Relaxed structures: TiRuCoGa

Hydrostatic pressure was applied to TiRuCoGa. The atoms and the lattice relaxed at each pressure.

TiRuCoGa (F-43m), relaxed in LDA (VASP):
{"group": "F-43m", "cell": {"a": 5.846}, "sites": [["Co", "4d", 0.25, 0.25, 0.75], ["Ga", "4b", 0, 0, 0.5], ["Ru", "4c", 0.25, 0.25, 0.25], ["Ti", "4a", 0, 0, 0]]}

TiRuCoGa (F-43m), relaxed in BEEF-vdW (VASP):
{"group": "F-43m", "cell": {"a": 5.98}, "sites": [["Co", "4d", 0.25, 0.25, 0.75], ["Ga", "4b", 0, 0, 0.5], ["Ru", "4c", 0.25, 0.25, 0.25], ["Ti", "4a", 0, 0, 0]]}

TiRuCoGa (F-43m), relaxed in rSCAN (GPAW):
{"group": "F-43m", "cell": {"a": 5.921}, "sites": [["Co", "4d", 0.25, 0.25, 0.75], ["Ga", "4b", 0, 0, 0.5], ["Ru", "4c", 0.25, 0.25, 0.25], ["Ti", "4a", 0, 0, 0]]}

TiRuCoGa (F-43m), relaxed in HISS (our DFT code):
{"group": "F-43m", "cell": {"a": 5.88}, "sites": [["Co", "4d", 0.25, 0.25, 0.75], ["Ga", "4b", 0, 0, 0.5], ["Ru", "4c", 0.25, 0.25, 0.25], ["Ti", "4a", 0, 0, 0]]}

TiRuCoGa (F-43m), at 2 GPa, relaxed in r2SCAN (our DFT code):
{"group": "F-43m", "cell": {"a": 5.903}, "sites": [["Co", "4d", 0.25, 0.25, 0.75], ["Ga", "4b", 0, 0, 0.5], ["Ru", "4c", 0.25, 0.25, 0.25], ["Ti", "4a", 0, 0, 0]]}

TiRuCoGa (F-43m), at 2 GPa, relaxed in PBEsol (our DFT code):
{"group": "F-43m", "cell": {"a": 5.878}, "sites": [["Co", "4d", 0.25, 0.25, 0.75], ["Ga", "4b", 0, 0, 0.5], ["Ru", "4c", 0.25, 0.25, 0.25], ["Ti", "4a", 0, 0, 0]]}

TiRuCoGa (F-43m), at 2 GPa, relaxed in LDA (VASP):
{"group": "F-43m", "cell": {"a": 5.83}, "sites": [["Co", "4d", 0.25, 0.25, 0.75], ["Ga", "4b", 0, 0, 0.5], ["Ru", "4c", 0.25, 0.25, 0.25], ["Ti", "4a", 0, 0, 0]]}

TiRuCoGa (F-43m), at 2 GPa, relaxed in BEEF-vdW (VASP):
{"group": "F-43m", "cell": {"a": 5.96}, "sites": [["Co", "4d", 0.25, 0.25, 0.75], ["Ga", "4b", 0, 0, 0.5], ["Ru", "4c", 0.25, 0.25, 0.25], ["Ti", "4a", 0, 0, 0]]}

TiRuCoGa (F-43m), at 2 GPa, relaxed in rSCAN (GPAW):
{"group": "F-43m", "cell": {"a": 5.904}, "sites": [["Co", "4d", 0.25, 0.25, 0.75], ["Ga", "4b", 0, 0, 0.5], ["Ru", "4c", 0.25, 0.25, 0.25], ["Ti", "4a", 0, 0, 0]]}

TiRuCoGa (F-43m), at 2 GPa, relaxed in HSE06 (our DFT code):
{"group": "F-43m", "cell": {"a": 5.89}, "sites": [["Co", "4d", 0.25, 0.25, 0.75], ["Ga", "4b", 0, 0, 0.5], ["Ru", "4c", 0.25, 0.25, 0.25], ["Ti", "4a", 0, 0, 0]]}

TiRuCoGa (F-43m), at 2 GPa, relaxed in HISS (our DFT code):
{"group": "F-43m", "cell": {"a": 5.864}, "sites": [["Co", "4d", 0.25, 0.25, 0.75], ["Ga", "4b", 0, 0, 0.5], ["Ru", "4c", 0.25, 0.25, 0.25], ["Ti", "4a", 0, 0, 0]]}

TiRuCoGa (F-43m), at 4 GPa, relaxed in r2SCAN (our DFT code):
{"group": "F-43m", "cell": {"a": 5.887}, "sites": [["Co", "4d", 0.25, 0.25, 0.75], ["Ga", "4b", 0, 0, 0.5], ["Ru", "4c", 0.25, 0.25, 0.25], ["Ti", "4a", 0, 0, 0]]}

TiRuCoGa (F-43m), at 4 GPa, relaxed in PBEsol (our DFT code):
{"group": "F-43m", "cell": {"a": 5.862}, "sites": [["Co", "4d", 0.25, 0.25, 0.75], ["Ga", "4b", 0, 0, 0.5], ["Ru", "4c", 0.25, 0.25, 0.25], ["Ti", "4a", 0, 0, 0]]}

TiRuCoGa (F-43m), at 4 GPa, relaxed in LDA (VASP):
{"group": "F-43m", "cell": {"a": 5.815}, "sites": [["Co", "4d", 0.25, 0.25, 0.75], ["Ga", "4b", 0, 0, 0.5], ["Ru", "4c", 0.25, 0.25, 0.25], ["Ti", "4a", 0, 0, 0]]}

TiRuCoGa (F-43m), at 4 GPa, relaxed in BEEF-vdW (VASP):
{"group": "F-43m", "cell": {"a": 5.941}, "sites": [["Co", "4d", 0.25, 0.25, 0.75], ["Ga", "4b", 0, 0, 0.5], ["Ru", "4c", 0.25, 0.25, 0.25], ["Ti", "4a", 0, 0, 0]]}

TiRuCoGa (F-43m), at 4 GPa, relaxed in rSCAN (GPAW):
{"group": "F-43m", "cell": {"a": 5.887}, "sites": [["Co", "4d", 0.25, 0.25, 0.75], ["Ga", "4b", 0, 0, 0.5], ["Ru", "4c", 0.25, 0.25, 0.25], ["Ti", "4a", 0, 0, 0]]}

TiRuCoGa (F-43m), at 4 GPa, relaxed in HSE06 (our DFT code):
{"group": "F-43m", "cell": {"a": 5.874}, "sites": [["Co", "4d", 0.25, 0.25, 0.75], ["Ga", "4b", 0, 0, 0.5], ["Ru", "4c", 0.25, 0.25, 0.25], ["Ti", "4a", 0, 0, 0]]}

TiRuCoGa (F-43m), at 4 GPa, relaxed in HISS (our DFT code):
{"group": "F-43m", "cell": {"a": 5.848}, "sites": [["Co", "4d", 0.25, 0.25, 0.75], ["Ga", "4b", 0, 0, 0.5], ["Ru", "4c", 0.25, 0.25, 0.25], ["Ti", "4a", 0, 0, 0]]}

TiRuCoGa (F-43m), at 8 GPa, relaxed in r2SCAN (our DFT code):
{"group": "F-43m", "cell": {"a": 5.855}, "sites": [["Co", "4d", 0.25, 0.25, 0.75], ["Ga", "4b", 0, 0, 0.5], ["Ru", "4c", 0.25, 0.25, 0.25], ["Ti", "4a", 0, 0, 0]]}

TiRuCoGa (F-43m), at 8 GPa, relaxed in PBEsol (our DFT code):
{"group": "F-43m", "cell": {"a": 5.83}, "sites": [["Co", "4d", 0.25, 0.25, 0.75], ["Ga", "4b", 0, 0, 0.5], ["Ru", "4c", 0.25, 0.25, 0.25], ["Ti", "4a", 0, 0, 0]]}

TiRuCoGa (F-43m), at 8 GPa, relaxed in LDA (VASP):
{"group": "F-43m", "cell": {"a": 5.786}, "sites": [["Co", "4d", 0.25, 0.25, 0.75], ["Ga", "4b", 0, 0, 0.5], ["Ru", "4c", 0.25, 0.25, 0.25], ["Ti", "4a", 0, 0, 0]]}

TiRuCoGa (F-43m), at 8 GPa, relaxed in BEEF-vdW (VASP):
{"group": "F-43m", "cell": {"a": 5.905}, "sites": [["Co", "4d", 0.25, 0.25, 0.75], ["Ga", "4b", 0, 0, 0.5], ["Ru", "4c", 0.25, 0.25, 0.25], ["Ti", "4a", 0, 0, 0]]}

TiRuCoGa (F-43m), at 8 GPa, relaxed in rSCAN (GPAW):
{"group": "F-43m", "cell": {"a": 5.856}, "sites": [["Co", "4d", 0.25, 0.25, 0.75], ["Ga", "4b", 0, 0, 0.5], ["Ru", "4c", 0.25, 0.25, 0.25], ["Ti", "4a", 0, 0, 0]]}

TiRuCoGa (F-43m), at 8 GPa, relaxed in HSE06 (our DFT code):
{"group": "F-43m", "cell": {"a": 5.843}, "sites": [["Co", "4d", 0.25, 0.25, 0.75], ["Ga", "4b", 0, 0, 0.5], ["Ru", "4c", 0.25, 0.25, 0.25], ["Ti", "4a", 0, 0, 0]]}

TiRuCoGa (F-43m), at 8 GPa, relaxed in HISS (our DFT code):
{"group": "F-43m", "cell": {"a": 5.819}, "sites": [["Co", "4d", 0.25, 0.25, 0.75], ["Ga", "4b", 0, 0, 0.5], ["Ru", "4c", 0.25, 0.25, 0.25], ["Ti", "4a", 0, 0, 0]]}
